Orthorhombic PdPtGeSi from first principles

PdPtGeSi was built from Pt2GeSi (Pmn21; itself made from PtSi by substitution) by making a 2 + 2 superlattice of Pt and Pd (010) planes (on the ordered crystal's own axes).

How was it computed?
The DFT code relaxed the cell in PBEsol, with the DFT code's soft PAW datasets, plane waves to 420 eV, Gaussian smearing of 0.1 eV. A copy was also relaxed with the machine-learned potential PET-OMat-S.

Computing times, on virtual CPUs of a shared Intel Xeon (Granite Rapids) server
Method | k-points | One run
PBEsol | 9×5×3 | 6.7 min on 1 CPU
PET-OMat-S | n/a | under 1 s on 1 CPU
One run is the wall time to compute the 16-atom cell from scratch, at fixed geometry with those k-points, plus any analysis of its bands, orbitals and charges, which differs between methods.

The density of states is a broadened average over interpolated bands, and can be 20% or more from the value at the Fermi level itself.

Where are the atoms?
The crystal is orthorhombic (Pmn21). Its primitive cell in extended XYZ format, in Å:
16
Lattice="0 -3.5771 0 -6.0503 0 0 0 0 -11.3568" pbc="T T T"
Si -5.544 -1.789 -10.972
Si -5.554 -1.789 -5.301
Si -2.519 0 -6.063
Si -2.529 0 -0.377
Ge -0.49 0 -8.897
Ge -0.5 0 -3.215
Ge -3.515 -1.789 -8.138
Ge -3.525 -1.789 -2.464
Pd -1.881 -1.789 -10.002
Pd -4.165 0 -9.954
Pd -1.14 -1.789 -7.081
Pd -4.906 0 -7.034
Pt -1.869 -1.789 -4.354
Pt -4.199 0 -4.321
Pt -1.174 -1.789 -1.357
Pt -4.894 0 -1.324

What is known of its stability?
At 0 K, PET-OMat-S finds no imaginary vibration in a supercell of 64 atoms.

What does the calculation predict?
Property | Method and value
Formation energy (eV/atom) | PBEsol gives −0.600, PET-OMat-S gives −0.530
Volume per atom (Å³) | PBEsol gives 15.36, PET-OMat-S gives 15.99
Bulk modulus (GPa) | PET-OMat-S gives 142
Density of states within 0.4 eV of E_F (states/eV per atom) | PBEsol gives 0.26

It has no band gap in PBEsol.